Relaxed structures: Y2PTe2S

Hydrostatic pressure was applied to Y2PTe2S. The atoms and the lattice relaxed at each pressure.

Y2PTe2S (P-3m1), at 2 GPa, relaxed in r2SCAN (VASP):
{"group": "P-3m1", "cell": {"a": 3.897, "c": 10.944}, "sites": [["P", "1b", 0, 0, 0.5], ["S", "1a", 0, 0, 0], ["Te", "2d", "1/3", "2/3", 0.3366], ["Y", "2d", "1/3", "2/3", 0.8636]]}

Y2PTe2S (P-3m1), at 2 GPa, relaxed in PBE (VASP):
{"group": "P-3m1", "cell": {"a": 3.87, "c": 11.055}, "sites": [["P", "1b", 0, 0, 0.5], ["S", "1a", 0, 0, 0], ["Te", "2d", "1/3", "2/3", 0.3382], ["Y", "2d", "1/3", "2/3", 0.8634]]}

Y2PTe2S (P-3m1), at 4 GPa, relaxed in r2SCAN (VASP):
{"group": "P-3m1", "cell": {"a": 3.851, "c": 10.917}, "sites": [["P", "1b", 0, 0, 0.5], ["S", "1a", 0, 0, 0], ["Te", "2d", "1/3", "2/3", 0.3375], ["Y", "2d", "1/3", "2/3", 0.8629]]}

Y2PTe2S (P-3m1), at 4 GPa, relaxed in PBE (VASP):
{"group": "P-3m1", "cell": {"a": 3.824, "c": 11.022}, "sites": [["P", "1b", 0, 0, 0.5], ["S", "1a", 0, 0, 0], ["Te", "2d", "1/3", "2/3", 0.339], ["Y", "2d", "1/3", "2/3", 0.8625]]}

Y2PTe2S (P-3m1), at 8 GPa, relaxed in r2SCAN (VASP):
{"group": "P-3m1", "cell": {"a": 3.774, "c": 10.866}, "sites": [["P", "1b", 0, 0, 0.5], ["S", "1a", 0, 0, 0], ["Te", "2d", "1/3", "2/3", 0.3391], ["Y", "2d", "1/3", "2/3", 0.8615]]}

Y2PTe2S (P-3m1), at 8 GPa, relaxed in PBE (VASP):
{"group": "P-3m1", "cell": {"a": 3.748, "c": 10.959}, "sites": [["P", "1b", 0, 0, 0.5], ["S", "1a", 0, 0, 0], ["Te", "2d", "1/3", "2/3", 0.3402], ["Y", "2d", "1/3", "2/3", 0.861]]}
